Relaxed structures: CuSbS

In CuSbS, every Cu atom was replaced by Fe, Ag or Au. Each began in the structure of CuSbS, and the atoms and the lattice relaxed within its symmetry.

CuSbS (Pmn21), relaxed in PBEsol (our DFT code):
{"group": "Pmn2_1", "cell": {"a": 3.658, "b": 5.122, "c": 6.073}, "sites": [["Cu", "2a", 0, 0.1883, 0.9991], ["S", "2a", 0, 0.0609, 0.6244], ["Sb", "2a", 0, 0.4551, 0.3768]]}

CuSbS (Pmn21), relaxed in HSE06 (our DFT code):
{"group": "Pmn2_1", "cell": {"a": 3.586, "b": 5.183, "c": 6.381}, "sites": [["Cu", "2a", 0, 0.1878, 0.0008], ["S", "2a", 0, 0.0772, 0.6188], ["Sb", "2a", 0, 0.4459, 0.3807]]}

CuSbS (Pmn21), relaxed in LDA (SIESTA):
{"group": "Pmn2_1", "cell": {"a": 3.643, "b": 5.119, "c": 6.054}, "sites": [["Cu", "2a", 0, 0.1822, 0.9991], ["S", "2a", 0, 0.0585, 0.6258], ["Sb", "2a", 0, 0.4566, 0.3754]]}

FeSbS (Pmn21), spin-polarized, unstable to distortion according to a learned potential, relaxed in PBEsol (our DFT code):
{"group": "Pmn2_1", "cell": {"a": 3.304, "b": 5.04, "c": 5.859}, "sites": [["Fe", "2a", 0, 0.2045, 0.9963], ["S", "2a", 0, 0.048, 0.6406], ["Sb", "2a", 0, 0.4471, 0.3634]]}

FeSbS (Pmn21), spin-polarized, unstable to distortion according to a learned potential, relaxed in r2SCAN (our DFT code) (doubtful):
{"group": "Pmn2_1", "cell": {"a": 3.393, "b": 5.059, "c": 5.962}, "sites": [["Fe", "2a", 0, 0.2126, 0.998], ["S", "2a", 0, 0.0542, 0.6367], ["Sb", "2a", 0, 0.4466, 0.3656]]}

FeSbS (Pmn21), spin-polarized, unstable to distortion according to a learned potential, relaxed in HSE06 (our DFT code) (doubtful):
{"group": "Pmn2_1", "cell": {"a": 3.492, "b": 5.015, "c": 6.011}, "sites": [["Fe", "2a", 0, 0.2128, 0.9988], ["S", "2a", 0, 0.057, 0.6334], ["Sb", "2a", 0, 0.4442, 0.3681]]}

AgSbS (Pmn21), relaxed in r2SCAN (our DFT code):
{"group": "Pmn2_1", "cell": {"a": 3.744, "b": 5.479, "c": 6.852}, "sites": [["Ag", "2a", 0, 0.2118, 0.0049], ["S", "2a", 0, 0.0969, 0.6112], ["Sb", "2a", 0, 0.4291, 0.3842]]}

AgSbS (Pmn21), relaxed in HSE06 (our DFT code):
{"group": "Pmn2_1", "cell": {"a": 3.682, "b": 5.581, "c": 6.796}, "sites": [["Ag", "2a", 0, 0.2037, 0.0038], ["S", "2a", 0, 0.1046, 0.6121], ["Sb", "2a", 0, 0.429, 0.3844]]}

AgSbS (Pmn21), relaxed in LDA (SIESTA):
{"group": "Pmn2_1", "cell": {"a": 3.789, "b": 5.381, "c": 6.518}, "sites": [["Ag", "2a", 0, 0.1993, 0.0022], ["S", "2a", 0, 0.0849, 0.6175], ["Sb", "2a", 0, 0.4418, 0.3806]]}

AuSbS (Pmn21), relaxed in PBEsol (our DFT code) (doubtful):
{"group": "Pmn2_1", "cell": {"a": 3.874, "b": 4.861, "c": 7.508}, "sites": [["Au", "2a", 0, 0.2331, 0.0209], ["S", "2a", 0, 0.0687, 0.5972], ["Sb", "2a", 0, 0.4532, 0.3822]]}

AuSbS (Pmn21), relaxed in r2SCAN (our DFT code) (doubtful: it relaxed to a cell whose proportions differ from the given one's by over 8%):
{"group": "Pmn2_1", "cell": {"a": 3.825, "b": 4.844, "c": 8.136}, "sites": [["Au", "2a", 0, 0.2376, 0.0149], ["S", "2a", 0, 0.0712, 0.5958], ["Sb", "2a", 0, 0.443, 0.3896]]}

AgSbS (Pmn21), held on the lattice of CuSbS, relaxed in PBEsol (our DFT code):
{"group": "Pmn2_1", "cell": {"a": 3.658, "b": 5.122, "c": 6.073}, "sites": [["Ag", "2a", 0, 0.1849, 0.0109], ["S", "2a", 0, 0.0976, 0.617], ["Sb", "2a", 0, 0.4638, 0.3723]]}

AgSbS (Pmn21), held on the lattice of CuSbS, relaxed in r2SCAN (our DFT code):
{"group": "Pmn2_1", "cell": {"a": 3.67, "b": 5.2, "c": 6.179}, "sites": [["Ag", "2a", 0, 0.1982, 0.0067], ["S", "2a", 0, 0.0934, 0.6161], ["Sb", "2a", 0, 0.4486, 0.3775]]}

AgSbS (Pmn21), held on the lattice of CuSbS, relaxed in HSE06 (our DFT code):
{"group": "Pmn2_1", "cell": {"a": 3.586, "b": 5.185, "c": 6.377}, "sites": [["Ag", "2a", 0, 0.1903, 0.0086], ["S", "2a", 0, 0.1087, 0.619], ["Sb", "2a", 0, 0.4486, 0.3727]]}
